Relaxed structures: Sc6As5Se

In Sc6As5Se, a fraction x of the Sc atoms was replaced by Al. Every composition used one cell of 12 atoms with 6 of these sites, and the atoms and the lattice relaxed.

Sc6As5Se (C2/m), relaxed in PBEsol (our DFT code):
{"group": "C2/m", "cell": {"a": 6.624, "b": 11.471, "c": 6.625, "beta": 109.48}, "sites": [["As", "2a", 0, 0, 0], ["As", "4g", 0, 0.335, 0], ["As", "4h", 0, 0.167, 0.5], ["Sc", "4i", 0.2458, 0, 0.7528], ["Sc", "8j", 0.2464, 0.1692, 0.2469], ["Se", "2d", 0, 0.5, 0.5]]}

Sc6As5Se (C2/m), relaxed in SOGGA (VASP):
{"group": "C2/m", "cell": {"a": 6.611, "b": 11.448, "c": 6.612, "beta": 109.48}, "sites": [["As", "2a", 0, 0, 0], ["As", "4g", 0, 0.3349, 0], ["As", "4h", 0, 0.167, 0.5], ["Sc", "4i", 0.2461, 0, 0.7525], ["Sc", "8j", 0.2467, 0.169, 0.2471], ["Se", "2d", 0, 0.5, 0.5]]}

Sc6As5Se (C2/m), relaxed in HSE06 (our DFT code):
{"group": "C2/m", "cell": {"a": 6.69, "b": 11.587, "c": 6.69, "beta": 109.47}, "sites": [["As", "2a", 0, 0, 0], ["As", "4g", 0, 0.3353, 0], ["As", "4h", 0, 0.1671, 0.5], ["Sc", "4i", 0.2447, 0, 0.7534], ["Sc", "8j", 0.2455, 0.1699, 0.2463], ["Se", "2d", 0, 0.5, 0.5]]}

Sc6As5Se (C2/m), relaxed in HISS (our DFT code):
{"group": "C2/m", "cell": {"a": 6.684, "b": 11.577, "c": 6.684, "beta": 109.46}, "sites": [["As", "2a", 0, 0, 0], ["As", "4g", 0, 0.3355, 0], ["As", "4h", 0, 0.1671, 0.5], ["Sc", "4i", 0.2444, 0, 0.7536], ["Sc", "8j", 0.2452, 0.1701, 0.246], ["Se", "2d", 0, 0.5, 0.5]]}

Sc4Al2As5Se (P1), relaxed in SOGGA (VASP):
12
Lattice="3.2685 -5.6695 -0.0238 3.3349 5.7077 0.0401 -2.1867 0.0221 6.1617" pbc="T T T"
As 3.39 1.802 0.026
As 3.332 -1.794 0.061
Sc 1.043 -1.856 1.473
Sc 1.078 1.889 1.531
Al 4.54 0.059 1.571
As 2.065 -3.8 3.064
Se 2.252 0.02 3.063
As 2.212 3.77 3.096
Sc 3.293 -1.965 4.621
Sc -0.019 -0.014 4.596
Al 3.401 2.149 4.8
As 4.308 0.109 6.093

Sc4Al2As5Se (P1), relaxed in r2SCAN (our DFT code):
12
Lattice="3.2995 -5.739 -0.0379 3.3866 5.7892 0.063 -2.206 0.0382 6.2368" pbc="T T T"
As 3.362 -1.828 0.054
Sc 1.043 -1.91 1.489
Al 4.626 0.11 1.585
Sc 1.108 1.93 1.565
As 2.091 -3.848 3.101
Se 2.236 -0.013 3.07
As 2.241 3.843 3.153
Sc 3.334 -1.95 4.675
Sc -0.018 -0.004 4.666
Al 3.495 2.224 4.901
As 4.371 0.146 6.188
As 1.231 1.873 6.255

Sc4Al2As5Se (P1), relaxed in HISS (our DFT code):
12
Lattice="3.2997 -5.7203 -0.0411 3.3854 5.7697 0.0587 -2.2127 0.0379 6.2163" pbc="T T T"
As 3.355 -1.831 0.047
Sc 1.043 -1.911 1.488
Al 4.652 0.117 1.56
Sc 1.107 1.922 1.559
As 2.093 -3.836 3.088
Se 2.213 -0.012 3.069
As 2.23 3.836 3.137
Sc 3.326 -1.933 4.657
Sc -0.02 -0.001 4.652
Al 3.484 2.208 4.871
As 4.37 0.144 6.156
As 1.217 1.864 6.238

Sc2Al4As5Se (C2), relaxed in SOGGA (VASP):
{"group": "C2", "cell": {"a": 6.549, "b": 11.275, "c": 6.551, "beta": 110.79}, "sites": [["Al", "4c", 0.2407, 0.9991, 0.7536], ["Al", "4c", 0.2424, 0.174, 0.2409], ["As", "2a", 0, 0.0088, 0], ["As", "2a", 0, 0.339, 0], ["As", "2a", 0, 0.6544, 0], ["As", "2b", 0, 0.1569, 0.5], ["As", "2b", 0, 0.8323, 0.5], ["Sc", "4c", 0.2458, 0.8287, 0.2461], ["Se", "2b", 0, 0.505, 0.5]]}

Sc2Al4As5Se (C2), relaxed in r2SCAN (our DFT code):
{"group": "C2", "cell": {"a": 6.622, "b": 11.342, "c": 6.621, "beta": 110.97}, "sites": [["Al", "4c", 0.239, 0.9999, 0.7575], ["Al", "4c", 0.2414, 0.1742, 0.2419], ["As", "2a", 0, 0.0093, 0], ["As", "2a", 0, 0.3381, 0], ["As", "2a", 0, 0.6548, 0], ["As", "2b", 0, 0.1559, 0.5], ["As", "2b", 0, 0.8323, 0.5], ["Sc", "4c", 0.246, 0.8285, 0.247], ["Se", "2b", 0, 0.5043, 0.5]]}

Sc2Al4As5Se (C2), relaxed in HSE06 (our DFT code):
{"group": "C2", "cell": {"a": 6.611, "b": 11.327, "c": 6.607, "beta": 110.88}, "sites": [["Al", "4c", 0.2396, 0.9998, 0.7563], ["Al", "4c", 0.2412, 0.1743, 0.2409], ["As", "2a", 0, 0.0092, 0], ["As", "2a", 0, 0.3384, 0], ["As", "2a", 0, 0.6546, 0], ["As", "2b", 0, 0.1558, 0.5], ["As", "2b", 0, 0.832, 0.5], ["Sc", "4c", 0.2463, 0.8289, 0.247], ["Se", "2b", 0, 0.5038, 0.5]]}

Sc2Al4As5Se (C2), relaxed in HISS (our DFT code):
{"group": "C2", "cell": {"a": 6.597, "b": 11.287, "c": 6.596, "beta": 110.97}, "sites": [["Al", "4c", 0.239, 0.0002, 0.7574], ["Al", "4c", 0.2408, 0.1745, 0.2411], ["As", "2a", 0, 0.0095, 0], ["As", "2a", 0, 0.3381, 0], ["As", "2a", 0, 0.6544, 0], ["As", "2b", 0, 0.1554, 0.5], ["As", "2b", 0, 0.8316, 0.5], ["Sc", "4c", 0.2464, 0.829, 0.2473], ["Se", "2b", 0, 0.5036, 0.5]]}

ScAl5As5Se (P1), relaxed in SOGGA (VASP):
12
Lattice="3.2372 -5.5977 -0.0005 3.2466 5.6031 -0.0081 -2.1703 -0.0059 6.0949" pbc="T T T"
As 3.184 -1.803 0.042
As 0.042 0.052 0.045
As 3.269 1.763 0.038
Al 1.048 -1.902 1.462
Al 4.37 -0.013 1.499
Al 1.054 1.935 1.468
As 2.097 -3.772 3
As 2.226 3.721 2.991
Se 2.137 0.02 3.054
Sc 3.269 -1.93 4.612
Al -0.067 0.01 4.553
Al 3.266 1.923 4.615

ScAl5As5Se (P1), relaxed in HISS (our DFT code):
12
Lattice="3.2509 -5.6078 -0.0043 3.2528 5.6089 -0.0132 -2.1854 -0.0052 6.1133" pbc="T T T"
As 3.279 1.771 0.036
As 3.189 -1.816 0.057
As 0.053 0.049 0.057
Al 1.041 -1.919 1.467
Al 4.406 0.001 1.471
Al 1.049 1.942 1.457
As 2.102 -3.797 3.014
As 2.221 3.721 2.993
Se 2.131 0.012 3.069
Sc 3.263 -1.923 4.609
Al -0.077 0.004 4.57
Al 3.277 1.938 4.616

Al6As5Se (C2/m), relaxed in SOGGA (VASP):
{"group": "C2/m", "cell": {"a": 6.4, "b": 11.185, "c": 6.417, "beta": 109.47}, "sites": [["Al", "4i", 0.2429, 0, 0.7488], ["Al", "8j", 0.2432, 0.1704, 0.2411], ["As", "2a", 0, 0, 0], ["As", "4g", 0, 0.3384, 0], ["As", "4h", 0, 0.1686, 0.5], ["Se", "2d", 0, 0.5, 0.5]]}

Al6As5Se (C2/m), relaxed in r2SCAN (our DFT code):
{"group": "C2/m", "cell": {"a": 6.445, "b": 11.222, "c": 6.452, "beta": 109.31}, "sites": [["Al", "4i", 0.2425, 0, 0.7514], ["Al", "8j", 0.2427, 0.1714, 0.241], ["As", "2a", 0, 0, 0], ["As", "4g", 0, 0.3377, 0], ["As", "4h", 0, 0.1677, 0.5], ["Se", "2d", 0, 0.5, 0.5]]}

Al6As5Se (C2/m), relaxed in HSE06 (our DFT code):
{"group": "C2/m", "cell": {"a": 6.432, "b": 11.192, "c": 6.438, "beta": 109.27}, "sites": [["Al", "4i", 0.2428, 0, 0.7505], ["Al", "8j", 0.2428, 0.1712, 0.2406], ["As", "2a", 0, 0, 0], ["As", "4g", 0, 0.3381, 0], ["As", "4h", 0, 0.168, 0.5], ["Se", "2d", 0, 0.5, 0.5]]}

Al6As5Se (C2/m), relaxed in HISS (our DFT code):
{"group": "C2/m", "cell": {"a": 6.41, "b": 11.139, "c": 6.415, "beta": 109.24}, "sites": [["Al", "4i", 0.2422, 0, 0.7509], ["Al", "8j", 0.2424, 0.1716, 0.2407], ["As", "2a", 0, 0, 0], ["As", "4g", 0, 0.3381, 0], ["As", "4h", 0, 0.1679, 0.5], ["Se", "2d", 0, 0.5, 0.5]]}
